Li3V6O16 (Pm)

The starting structure is Materials Project mp-756397.

Method
VASP relaxed the atoms and the lattice in PBE+U, with PBE PAW potentials (Li_sv, O, V_pv), a 520 eV cutoff, Gaussian smearing of 0.05 eV, U = 3.25 eV on V d and 4×6×2 k-points along the computed cell's own vectors. r2SCAN was run once at that geometry, with no U, from the same starting spins. The spins are collinear and spin–orbit coupling is left out, so no moment has an orbital part. An atom's moment is the part within a sphere round it, so the atoms' moments needn't add up to the cell's. In a test, such moments on V to Ni lay typically 0.2 to 0.4 μB from measured ordered moments.

Computing times, on virtual CPUs of a shared Intel Xeon server
Method | k-points | Work | Runs | Total CPU time
PBE+U (VASP) | 4×6×2 | 1 cell of 25 atoms, relaxed | 5 | 4.1 h
r2SCAN (VASP) | 4×6×2 | 1 cell of 25 atoms, fixed geometry | 1 | 1.8 h
A total includes any relaxation, mostly from another method's geometry, and further runs for band edges, spin states, other properties or references, whose cells and meshes can differ.

In a metal, r2SCAN tends to overstate moments. The PBE+U formation energy is against the pure elements, each relaxed by the same method but with no U on V. It includes the fitted corrections of Wang et al. (2021) that the Materials Project uses: −0.687 eV for each O and −1.700 eV for each V. In a test on known compounds, such values lay typically 0.05 eV per atom from measured enthalpies, and over 0.18 in one case of ten. It doesn't show whether the crystal is stable against other compounds.

Results
Net spin moment of the 25-atom cell: PBE+U gives 1.00 μB, r2SCAN gives 1.00 μB
Formation energy: PBE+U gives −2.383 eV/atom
Volume: PBE+U gives 11.59 Å³ per atom

In PBE+U the state given has parallel spins, and no gap or one of under 0.1 eV. Its spins started with sizes of 3 μB on V. The crystal was relaxed from a start with parallel spins. No other order was tried, so the true one is left open. The relaxation kept the symmetry of the atoms and their starting spins. Any distortions of under 0.02 Å were then averaged out.

Structure
The crystal is monoclinic (Pm). Its 25-atom cell in JSON:
{"lattice_angstrom": [[6.7949, 0.0, -0.0021], [0.0, 3.6659, 0.0], [-3.0647, 0.0, 11.636]], "species": ["Li", "Li", "Li", "O", "O", "O", "O", "O", "O", "O", "O", "O", "O", "O", "O", "O", "O", "O", "O", "V", "V", "V", "V", "V", "V"], "fractional": [[0.8169, 0.5, 0.3191], [0.1921, 0.0, 0.6769], [0.5204, 0.5, 0.9501], [0.1822, 0.0, 0.1739], [0.3208, 0.5, 0.0466], [0.6093, 0.5, 0.5364], [0.4971, 0.5, 0.2752], [0.8755, 0.0, 0.6684], [0.8208, 0.0, 0.4351], [0.0454, 0.0, 0.9302], [0.7714, 0.0, 0.1923], [0.2449, 0.5, 0.8212], [0.9449, 0.5, 0.0744], [0.1817, 0.5, 0.5615], [0.1303, 0.5, 0.3268], [0.4997, 0.0, 0.7204], [0.3922, 0.0, 0.4597], [0.6636, 0.0, 0.9582], [0.8226, 0.5, 0.8297], [0.2632, 0.5, 0.1946], [0.6945, 0.0, 0.5352], [0.1107, 0.5, 0.9186], [0.8747, 0.0, 0.0832], [0.3098, 0.5, 0.4623], [0.7383, 0.0, 0.7998]]}

Spin moments in μB, in the same order of atoms:
PBE+U: 0.00 0.00 0.00 −0.04 −0.03 0.00 −0.03 −0.03 −0.01 −0.01 −0.01 −0.01 0.00 0.00 −0.01 −0.09 0.00 −0.01 −0.03 0.21 0.06 0.09 0.03 0.03 0.88
r2SCAN: 0.00 0.00 0.00 −0.03 −0.05 0.00 −0.05 −0.02 −0.01 −0.01 −0.01 −0.02 0.00 −0.01 −0.02 −0.09 0.00 −0.01 −0.03 0.34 0.07 0.18 0.05 0.05 0.64